Relaxed structures: Cs2TiCl3Br3

Films of Cs2TiCl3Br3 with (11-20) faces were cut to different thicknesses. Each has the bulk's composition, and bare surfaces. Indices refer to the conventional cell of the ordered crystal (R3m). On the cubic axes of the simpler crystal in which Cl and Br aren't told apart, (11-20) is of the type {110}. The in-plane lattice was held at the bulk's, and all atoms relaxed.

The (11-20) surface of Cs2TiCl3Br3 (R3m), 3.7 Å film, relaxed in PBEsol:
9
Lattice="7.3687 0.0002 0 -0.0527 10.4393 0 0 0 16.5264" pbc="T T F"
Br 1.947 5.25 6.467
Cl 5.36 5.224 6.616
Br 3.66 2.726 8.263
Cs 7.319 2.991 8.263
Ti 3.71 5.259 8.263
Cs 7.293 7.468 8.263
Cl 3.695 7.585 8.263
Cl 5.36 5.224 9.911
Br 1.947 5.25 10.059

The (11-20) surface of Cs2TiCl3Br3 (R3m), 7.4 Å film, relaxed in PBEsol:
18
Lattice="7.3687 0.0002 0 -0.0527 10.4393 0 0 0 20.2241" pbc="T T F"
Br 1.915 5.285 6.564
Cl 5.417 5.271 6.718
Br 3.663 2.741 8.206
Ti 3.718 5.259 8.237
Cl 3.679 7.58 8.349
Cs 7.336 2.774 8.432
Cs 7.325 7.674 8.466
Cl 5.294 5.19 10.021
Br 1.945 5.204 10.134
Br 5.603 10.423 10.09
Cl 1.583 10.409 10.203
Cs 3.667 2.454 11.758
Cs 3.626 7.993 11.792
Cl 0.021 2.36 11.875
Ti 0.06 0.04 11.987
Br 7.321 7.96 12.018
Cl 1.759 0.051 13.506
Br 5.626 0.066 13.66

The (11-20) surface of Cs2TiCl3Br3 (R3m), 11.1 Å film, relaxed in PBEsol:
27
Lattice="7.3687 0.0002 0 -0.0527 10.4393 0 0 0 23.9217" pbc="T T F"
Br 1.928 5.272 6.5
Cl 5.401 5.256 6.671
Br 3.657 2.74 8.246
Ti 3.705 5.262 8.206
Cl 3.674 7.583 8.336
Cs 7.32 2.805 8.425
Cs 7.306 7.659 8.397
Cl 5.306 5.211 9.969
Br 1.918 5.219 10.058
Br 5.647 0.004 10.183
Cl 1.69 0.013 10.293
Ti 0.081 0.033 11.961
Cl 0.022 2.359 11.961
Cs 3.71 2.663 11.961
Cs 3.681 7.778 11.961
Br -0.016 7.955 11.961
Cl 1.69 0.013 13.629
Br 5.647 0.004 13.738
Br 1.918 5.219 13.864
Cl 5.306 5.211 13.953
Cs 7.32 2.805 15.496
Cs 7.306 7.659 15.525
Cl 3.674 7.583 15.586
Br 3.657 2.74 15.676
Ti 3.705 5.262 15.716
Cl 5.401 5.256 17.251
Br 1.928 5.272 17.422

The (11-20) surface of Cs2TiCl3Br3 (R3m), 14.8 Å film, relaxed in PBEsol:
36
Lattice="7.3687 0.0002 0 -0.0527 10.4393 0 0 0 27.6194" pbc="T T F"
Br 1.924 5.279 6.522
Cl 5.401 5.266 6.69
Br 3.656 2.745 8.247
Ti 3.705 5.265 8.222
Cs 7.322 2.802 8.433
Cl 3.67 7.585 8.355
Cs 7.311 7.666 8.421
Cl 5.301 5.209 9.991
Br 1.918 5.216 10.084
Br 5.599 10.437 10.136
Cl 1.67 0 10.254
Ti 0.07 0.034 11.944
Cs 3.702 2.638 11.925
Cs 3.669 7.81 11.944
Cl 0.02 2.359 11.954
Br -0.022 7.953 11.988
Cl 1.704 0.022 13.584
Br 5.62 0.011 13.674
Br 1.909 5.231 13.945
Cl 5.362 5.242 14.036
Br 3.689 2.734 15.632
Cs 0.011 2.59 15.675
Ti 3.728 5.254 15.675
Cl 3.678 7.579 15.666
Cs -0.009 7.857 15.695
Cl 5.328 5.22 17.365
Br 1.941 5.217 17.483
Br 5.576 10.436 17.535
Cl 1.59 10.429 17.629
Cs 3.653 2.446 19.199
Cs 3.611 8.022 19.187
Cl 0.011 2.365 19.264
Ti 0.047 0.045 19.398
Br 7.314 7.964 19.372
Cl 1.743 0.046 20.929
Br 5.634 0.06 21.097
